Relaxed structures: HfPtS4

Biaxial strain was applied to HfPtS4 in the (100) plane. Positive strain is tensile. Indices refer to the conventional cell of the ordered crystal (P2/m). On the hexagonal axes of the simpler crystal in which Hf and Pt aren't told apart, (100) is of the type {0001}. The atoms and the rest of the lattice relaxed, so that the only stress is the imposed one.

HfPtS4 (P2/m), unstable to distortion according to a learned potential, relaxed in r2SCAN+D3(BJ) (VASP):
{"group": "P2/m", "cell": {"a": 5.777, "b": 3.589, "c": 5.928, "beta": 91.69}, "sites": [["Hf", "1f", 0, 0.5, 0.5], ["Pt", "1a", 0, 0, 0], ["S", "2m", 0.2534, 0, 0.6798], ["S", "2n", 0.2377, 0.5, 0.1488]]}

HfPtS4 (P2/m), -1.5% biaxial strain in the (100) plane, relaxed in r2SCAN+D3(BJ) (VASP):
{"group": "P2/m", "cell": {"a": 5.838, "b": 3.535, "c": 5.851, "beta": 91.75}, "sites": [["Hf", "1e", 0.5, 0.5, 0], ["Pt", "1a", 0, 0, 0], ["S", "2m", 0.3207, 0, 0.7453], ["S", "2n", 0.1492, 0.5, 0.2398]]}

HfPtS4 (P2/m), -1.5% biaxial strain in the (100) plane, relaxed in PBE+D3(BJ) (VASP):
{"group": "P2/m", "cell": {"a": 5.707, "b": 3.535, "c": 5.774, "beta": 92.42}, "sites": [["Hf", "1f", 0, 0.5, 0.5], ["Pt", "1a", 0, 0, 0], ["S", "2m", 0.2655, 0, 0.6804], ["S", "2n", 0.2492, 0.5, 0.1504]]}

HfPtS4 (P2/m), -0.75% biaxial strain in the (100) plane, relaxed in r2SCAN+D3(BJ) (VASP):
{"group": "P2/m", "cell": {"a": 5.814, "b": 3.562, "c": 5.883, "beta": 91.69}, "sites": [["Hf", "1f", 0, 0.5, 0.5], ["Pt", "1a", 0, 0, 0], ["S", "2m", 0.254, 0, 0.6795], ["S", "2n", 0.2387, 0.5, 0.1489]]}

HfPtS4 (P2/m), -0.75% biaxial strain in the (100) plane, relaxed in PBE+D3(BJ) (VASP):
{"group": "P2/m", "cell": {"a": 5.671, "b": 3.562, "c": 5.819, "beta": 92.31}, "sites": [["Hf", "1f", 0, 0.5, 0.5], ["Pt", "1a", 0, 0, 0], ["S", "2m", 0.2648, 0, 0.6803], ["S", "2n", 0.2481, 0.5, 0.1499]]}

HfPtS4 (P2/m), +0.75% biaxial strain in the (100) plane, relaxed in r2SCAN+D3(BJ) (VASP):
{"group": "P2/m", "cell": {"a": 5.74, "b": 3.616, "c": 5.972, "beta": 91.7}, "sites": [["Hf", "1f", 0, 0.5, 0.5], ["Pt", "1a", 0, 0, 0], ["S", "2m", 0.2527, 0, 0.6802], ["S", "2n", 0.2368, 0.5, 0.1488]]}

HfPtS4 (P2/m), +0.75% biaxial strain in the (100) plane, relaxed in PBE+D3(BJ) (VASP):
{"group": "P2/m", "cell": {"a": 5.598, "b": 3.616, "c": 5.907, "beta": 92.23}, "sites": [["Hf", "1f", 0, 0.5, 0.5], ["Pt", "1a", 0, 0, 0], ["S", "2m", 0.2635, 0, 0.6806], ["S", "2n", 0.246, 0.5, 0.1494]]}

HfPtS4 (P2/m), +1.5% biaxial strain in the (100) plane, relaxed in r2SCAN+D3(BJ) (VASP):
{"group": "P2/m", "cell": {"a": 5.702, "b": 3.643, "c": 6.016, "beta": 91.72}, "sites": [["Hf", "1f", 0, 0.5, 0.5], ["Pt", "1a", 0, 0, 0], ["S", "2m", 0.252, 0, 0.6806], ["S", "2n", 0.2358, 0.5, 0.1489]]}

HfPtS4 (P2/m), +1.5% biaxial strain in the (100) plane, relaxed in PBE+D3(BJ) (VASP):
{"group": "P2/m", "cell": {"a": 5.56, "b": 3.643, "c": 5.951, "beta": 92.18}, "sites": [["Hf", "1f", 0, 0.5, 0.5], ["Pt", "1a", 0, 0, 0], ["S", "2m", 0.2629, 0, 0.6807], ["S", "2n", 0.245, 0.5, 0.1492]]}

HfPtS4 (P2/m), +1.5% biaxial strain in the (100) plane, other dimensions held, relaxed in r2SCAN+D3(BJ) (VASP):
{"group": "P2/m", "cell": {"a": 5.777, "b": 3.643, "c": 6.017, "beta": 91.77}, "sites": [["Hf", "1f", 0, 0.5, 0.5], ["Pt", "1a", 0, 0, 0], ["S", "2m", 0.249, 0, 0.6809], ["S", "2n", 0.2332, 0.5, 0.149]]}

HfPtS4 (P2/m), +1.5% biaxial strain in the (100) plane, other dimensions held, relaxed in PBE+D3(BJ) (VASP):
{"group": "P2/m", "cell": {"a": 5.634, "b": 3.643, "c": 5.951, "beta": 92.31}, "sites": [["Hf", "1f", 0, 0.5, 0.5], ["Pt", "1a", 0, 0, 0], ["S", "2m", 0.2597, 0, 0.6814], ["S", "2n", 0.2424, 0.5, 0.1495]]}
